Relaxed structures: LaNdBi2

Biaxial strain was applied to LaNdBi2 in the (0001) plane. Positive strain is tensile. Indices refer to the conventional cell of the ordered crystal (R-3m). On the cubic axes of the simpler crystal in which La and Nd aren't told apart, (0001) is of the type {111}. The atoms and the rest of the lattice relaxed, so that the only stress is the imposed one.

LaNdBi2 (R-3m), -3% biaxial strain in the (0001) plane, spin-polarized, relaxed in PBE (VASP):
{"group": "R-3m", "cell": {"a": 4.523, "c": 23.706}, "sites": [["Bi", "6c", 0, 0, 0.2516], ["La", "3b", 0, 0, 0.5], ["Nd", "3a", 0, 0, 0]]}

LaNdBi2 (R-3m), -1.5% biaxial strain in the (0001) plane, spin-polarized, relaxed in PBE (VASP):
{"group": "R-3m", "cell": {"a": 4.593, "c": 23.349}, "sites": [["Bi", "6c", 0, 0, 0.2515], ["La", "3b", 0, 0, 0.5], ["Nd", "3a", 0, 0, 0]]}

LaNdBi2 (R-3m), +1.5% biaxial strain in the (0001) plane, spin-polarized, relaxed in PBE (VASP):
{"group": "R-3m", "cell": {"a": 4.733, "c": 22.703}, "sites": [["Bi", "6c", 0, 0, 0.251], ["La", "3b", 0, 0, 0.5], ["Nd", "3a", 0, 0, 0]]}

LaNdBi2 (R-3m), +3% biaxial strain in the (0001) plane, spin-polarized, relaxed in PBE (VASP):
{"group": "R-3m", "cell": {"a": 4.803, "c": 22.233}, "sites": [["Bi", "6c", 0, 0, 0.251], ["La", "3b", 0, 0, 0.5], ["Nd", "3a", 0, 0, 0]]}

LaNdBi2 (R-3m), +3% biaxial strain in the (0001) plane, other dimensions held, spin-polarized, relaxed in PBE (VASP):
{"group": "R-3m", "cell": {"a": 4.803, "c": 23.083}, "sites": [["Bi", "6c", 0, 0, 0.251], ["La", "3b", 0, 0, 0.5], ["Nd", "3a", 0, 0, 0]]}
